Crystal record: MgY2Cd4 (C2/m)

MgY2Cd4 was derived from MgY2Zn4 (C2/m) by replacing Zn by Cd.

Method
r2SCAN: meta-GGA DFT (our DFT code), gave the structure
PBEsol: plane-wave DFT (our DFT code), relaxed for itself
PET-MAD-S 1.6: machine-learned potential, relaxed for itself

Computing times, on virtual CPUs of a shared AMD EPYC server
Method | k-points | One run
r2SCAN (our DFT code) | 10×10×7 | 3.6 min on 2 CPUs
PBEsol (our DFT code) | 10×10×7 | 3.9 min on 1 CPU
r2SCAN+D3(BJ)-ATM (our DFT code) | 10×10×7 | 60 s on 2 CPUs
PET-MAD-S 1.6 | n/a | under 1 s on 1 CPU
One run is the wall time to compute the 7-atom cell from scratch, at fixed geometry with those k-points, plus any analysis of its bands, orbitals and charges, which differs between methods.

The density of states is a broadened average over interpolated bands, and can be 20% or more from the value at the Fermi level itself.

Structure
The crystal is monoclinic (C2/m). Its primitive cell in extended XYZ format, in Å:
7
Lattice="5.4349 -2.3773 -0.1473 5.4349 2.3773 -0.1473 -2.2741 0 6.6157" pbc="T T T"
Mg 0 0 0
Cd 0.161 0 2.819
Cd 8.435 0 3.502
Cd 2.055 0 5.049
Cd 6.541 0 1.272
Y 3.269 0 1.474
Y 5.327 0 4.847

Properties
Formation energy (eV/atom): r2SCAN gives −0.307, PBEsol gives −0.290, PET-MAD-S 1.6 gives −0.324
Volume per atom (Å³): r2SCAN gives 24.19, PBEsol gives 23.40, PET-MAD-S 1.6 gives 24.02
Bulk modulus (GPa): r2SCAN gives 60, PBEsol gives 62, PET-MAD-S 1.6 gives 56
Density of states within 0.4 eV of E_F (states/eV per atom): r2SCAN gives 0.61, PBEsol gives 0.65
Shear modulus (GPa): r2SCAN gives 23, PBEsol gives 23, PET-MAD-S 1.6 gives 24
Debye temperature from elasticity (K): r2SCAN gives 219, PBEsol gives 219, PET-MAD-S 1.6 gives 223

It has no band gap in r2SCAN. GAM in the program VASP has no result, as it relaxes the crystal to another structure.

Stability
At 0 K, PBEsol finds no imaginary vibration at the zone centre.